Relaxed structures: NbW2Mo4

Hydrostatic pressure was applied to NbW2Mo4. The atoms and the lattice relaxed at each pressure.

NbW2Mo4 (C2/m), relaxed in SOGGA (VASP):
{"group": "C2/m", "cell": {"a": 18.102, "b": 4.453, "c": 2.726, "beta": 95.77}, "sites": [["Mo", "4i", 0.0726, 0.5, 0.7143], ["Mo", "4i", 0.144, 0, 0.4363], ["Nb", "2a", 0, 0, 0], ["W", "4i", 0.2148, 0.5, 0.1463]]}

NbW2Mo4 (C2/m), at 4 GPa, relaxed in r2SCAN (VASP):
{"group": "C2/m", "cell": {"a": 18.18, "b": 4.473, "c": 2.738, "beta": 95.75}, "sites": [["Mo", "4i", 0.0727, 0.5, 0.7139], ["Mo", "4i", 0.1441, 0, 0.4369], ["Nb", "2a", 0, 0, 0], ["W", "4i", 0.2149, 0.5, 0.1464]]}

NbW2Mo4 (C2/m), at 4 GPa, relaxed in PBEsol (VASP):
{"group": "C2/m", "cell": {"a": 18.063, "b": 4.442, "c": 2.719, "beta": 95.77}, "sites": [["Mo", "4i", 0.0725, 0.5, 0.7143], ["Mo", "4i", 0.1439, 0, 0.4361], ["Nb", "2a", 0, 0, 0], ["W", "4i", 0.2148, 0.5, 0.1462]]}

NbW2Mo4 (C2/m), at 4 GPa, relaxed in SOGGA (VASP):
{"group": "C2/m", "cell": {"a": 18.022, "b": 4.433, "c": 2.713, "beta": 95.77}, "sites": [["Mo", "4i", 0.0725, 0.5, 0.7143], ["Mo", "4i", 0.1439, 0, 0.436], ["Nb", "2a", 0, 0, 0], ["W", "4i", 0.2147, 0.5, 0.1463]]}

NbW2Mo4 (C2/m), at 8 GPa, relaxed in r2SCAN (VASP):
{"group": "C2/m", "cell": {"a": 18.099, "b": 4.453, "c": 2.726, "beta": 95.76}, "sites": [["Mo", "4i", 0.0726, 0.5, 0.7139], ["Mo", "4i", 0.144, 0, 0.4366], ["Nb", "2a", 0, 0, 0], ["W", "4i", 0.2149, 0.5, 0.1464]]}

NbW2Mo4 (C2/m), at 8 GPa, relaxed in PBEsol (VASP):
{"group": "C2/m", "cell": {"a": 17.985, "b": 4.423, "c": 2.707, "beta": 95.77}, "sites": [["Mo", "4i", 0.0724, 0.5, 0.7143], ["Mo", "4i", 0.1438, 0, 0.4359], ["Nb", "2a", 0, 0, 0], ["W", "4i", 0.2147, 0.5, 0.1462]]}

NbW2Mo4 (C2/m), at 8 GPa, relaxed in SOGGA (VASP):
{"group": "C2/m", "cell": {"a": 17.946, "b": 4.414, "c": 2.701, "beta": 95.77}, "sites": [["Mo", "4i", 0.0724, 0.5, 0.7143], ["Mo", "4i", 0.1438, 0, 0.4358], ["Nb", "2a", 0, 0, 0], ["W", "4i", 0.2147, 0.5, 0.1463]]}

NbW2Mo4 (C2/m), at 12 GPa, relaxed in r2SCAN (VASP):
{"group": "C2/m", "cell": {"a": 18.023, "b": 4.434, "c": 2.714, "beta": 95.77}, "sites": [["Mo", "4i", 0.0726, 0.5, 0.7139], ["Mo", "4i", 0.1439, 0, 0.4364], ["Nb", "2a", 0, 0, 0], ["W", "4i", 0.2148, 0.5, 0.1464]]}

NbW2Mo4 (C2/m), at 12 GPa, relaxed in PBEsol (VASP):
{"group": "C2/m", "cell": {"a": 17.911, "b": 4.404, "c": 2.695, "beta": 95.77}, "sites": [["Mo", "4i", 0.0724, 0.5, 0.7143], ["Mo", "4i", 0.1437, 0, 0.4357], ["Nb", "2a", 0, 0, 0], ["W", "4i", 0.2147, 0.5, 0.1462]]}

NbW2Mo4 (C2/m), at 12 GPa, relaxed in SOGGA (VASP):
{"group": "C2/m", "cell": {"a": 17.874, "b": 4.396, "c": 2.69, "beta": 95.77}, "sites": [["Mo", "4i", 0.0723, 0.5, 0.7144], ["Mo", "4i", 0.1437, 0, 0.4356], ["Nb", "2a", 0, 0, 0], ["W", "4i", 0.2147, 0.5, 0.1464]]}

NbW2Mo4 (C2/m), at 16 GPa, relaxed in r2SCAN (VASP):
{"group": "C2/m", "cell": {"a": 17.951, "b": 4.416, "c": 2.702, "beta": 95.77}, "sites": [["Mo", "4i", 0.0725, 0.5, 0.7139], ["Mo", "4i", 0.1438, 0, 0.4361], ["Nb", "2a", 0, 0, 0], ["W", "4i", 0.2148, 0.5, 0.1464]]}

NbW2Mo4 (C2/m), at 16 GPa, relaxed in PBEsol (VASP):
{"group": "C2/m", "cell": {"a": 17.841, "b": 4.387, "c": 2.684, "beta": 95.77}, "sites": [["Mo", "4i", 0.0723, 0.5, 0.7143], ["Mo", "4i", 0.1436, 0, 0.4355], ["Nb", "2a", 0, 0, 0], ["W", "4i", 0.2146, 0.5, 0.1463]]}

NbW2Mo4 (C2/m), at 16 GPa, relaxed in SOGGA (VASP):
{"group": "C2/m", "cell": {"a": 17.805, "b": 4.379, "c": 2.679, "beta": 95.77}, "sites": [["Mo", "4i", 0.0723, 0.5, 0.7144], ["Mo", "4i", 0.1436, 0, 0.4354], ["Nb", "2a", 0, 0, 0], ["W", "4i", 0.2146, 0.5, 0.1464]]}
